Relaxed structures: FeNi2Se4

In FeNi2Se4, every Se atom was replaced by S or Te. Each began in the structure of FeNi2Se4, and the atoms and the lattice relaxed within its symmetry.

FeNi2Se4 (C2/m), spin-polarized, relaxed in r2SCAN (doubtful):
{"group": "C2/m", "cell": {"a": 12.647, "b": 3.612, "c": 6.264, "beta": 119.2}, "sites": [["Fe", "2a", 0, 0, 0], ["Ni", "4i", 0.2414, 0.5, 0.7268], ["Se", "4i", 0.1262, 0, 0.4555], ["Se", "4i", 0.1355, 0.5, 0.9708]]}

FeNi2Se4 (C2/m), spin-polarized, relaxed in PBEsol (doubtful: it relaxed to a cell whose proportions differ from the given one's by over 8%):
{"group": "C2/m", "cell": {"a": 11.555, "b": 3.567, "c": 6.065, "beta": 119.03}, "sites": [["Fe", "2a", 0, 0, 0], ["Ni", "4i", 0.2362, 0.5, 0.7105], ["Se", "4i", 0.1131, 0, 0.449], ["Se", "4i", 0.1302, 0.5, 0.9738]]}

FeNi2S4 (C2/m), spin-polarized, unstable to distortion according to a learned potential, relaxed in r2SCAN (doubtful):
{"group": "C2/m", "cell": {"a": 12.214, "b": 3.415, "c": 5.89, "beta": 118.46}, "sites": [["Fe", "2a", 0, 0, 0], ["Ni", "4i", 0.2386, 0.5, 0.7251], ["S", "4i", 0.1287, 0, 0.452], ["S", "4i", 0.1366, 0.5, 0.9733]]}

FeNi2Te4 (C2/m), relaxed in r2SCAN:
{"group": "C2/m", "cell": {"a": 12.479, "b": 3.897, "c": 6.638, "beta": 120.13}, "sites": [["Fe", "2a", 0, 0, 0], ["Ni", "4i", 0.2396, 0.5, 0.7222], ["Te", "4i", 0.12, 0, 0.4528], ["Te", "4i", 0.1273, 0.5, 0.9686]]}

FeNi2Te4 (C2/m), relaxed in PBEsol:
{"group": "C2/m", "cell": {"a": 12.241, "b": 3.868, "c": 6.59, "beta": 120.75}, "sites": [["Fe", "2a", 0, 0, 0], ["Ni", "4i", 0.2406, 0.5, 0.7267], ["Te", "4i", 0.1178, 0, 0.4545], ["Te", "4i", 0.1277, 0.5, 0.9697]]}

FeNi2S4 (C2/m), held on the lattice of FeNi2Se4, spin-polarized, relaxed in r2SCAN:
{"group": "C2/m", "cell": {"a": 12.646, "b": 3.612, "c": 6.263, "beta": 119.2}, "sites": [["Fe", "2a", 0, 0, 0], ["Ni", "4i", 0.2333, 0.5, 0.718], ["S", "4i", 0.1361, 0, 0.4444], ["S", "4i", 0.1382, 0.5, 0.9767]]}

FeNi2S4 (C2/m), held on the lattice of FeNi2Se4, spin-polarized, relaxed in PBEsol (doubtful: it relaxed to a cell whose proportions differ from the given one's by over 8%):
{"group": "C2/m", "cell": {"a": 11.555, "b": 3.567, "c": 6.065, "beta": 119.03}, "sites": [["Fe", "2a", 0, 0, 0], ["Ni", "4i", 0.2332, 0.5, 0.7116], ["S", "4i", 0.1261, 0, 0.4433], ["S", "4i", 0.1373, 0.5, 0.9796]]}
